Trigonal Ga6AsSb5 from first principles

The starting structure is that of GaSb (P6_3mc), with 1/6 of the Sb replaced by As in one ordered arrangement.

How was it computed?
We optimised the atoms and lattice with plane-wave r2SCAN in VASP, keeping the symmetry. We then ran the hybrid HSE06 (VASP) on the result. For comparison we relaxed it with PBEsol (VASP).

Computing times, on virtual CPUs of a shared Intel Xeon server
Method | k-points | One run
r2SCAN (VASP) | 6×6×6 | not given
r2SCAN (GPAW) | 6×6×6 | 13 min on 8 CPUs
PBEsol (VASP) | 6×6×6 | not given
MS0 (VASP) | 6×6×6 | not given
Hartree-Fock (VASP) | 3×3×3 | not given
HSE06 (VASP) | 3×3×3 | not given
One run is the wall time to compute the 12-atom cell from scratch, at fixed geometry with those k-points, plus any analysis of its bands, orbitals and charges, which differs between methods.

Spin-orbit coupling is left out of the properties listed below, though the crystal holds Sb.

What does the calculation predict?
Property | r2SCAN | HSE06 | PBEsol
Band gap (eV) | 0.14 | 0.48 | 0.00
Formation energy (eV/atom) | −0.245 | n/a | −0.132
Volume per atom (Å³) | 27.75 | n/a | 27.47

The r2SCAN gap is so narrow that the bands may be crossed or inverted. Hartree-Fock typically makes a semiconductor's gap 5.9 eV too wide. Hartree-Fock in the program VASP disagrees on the band gap, giving 5.68 eV.

What is known of its stability?
At 0 K, the machine-learned potential PET-OMAD-S finds no imaginary vibration at the zone centre.

Where are the atoms?
The crystal is trigonal (R3). Its primitive cell in POSCAR format:
Ga6AsSb5
1.0
3.6948 2.1332 7.0415
-3.6948 2.1332 7.0415
0 -4.2664 7.0415
Ga As Sb
6 1 5
Direct
0.8497 0.1721 0.4825
0.9971 0.9971 0.9971
0.1721 0.4825 0.8497
0.3279 0.3279 0.3279
0.4825 0.8497 0.1721
0.6696 0.6696 0.6696
0.2088 0.2088 0.2088
0.7093 0.0462 0.3703
0.8725 0.8725 0.8725
0.0462 0.3703 0.7093
0.3703 0.7093 0.0462
0.5441 0.5441 0.5441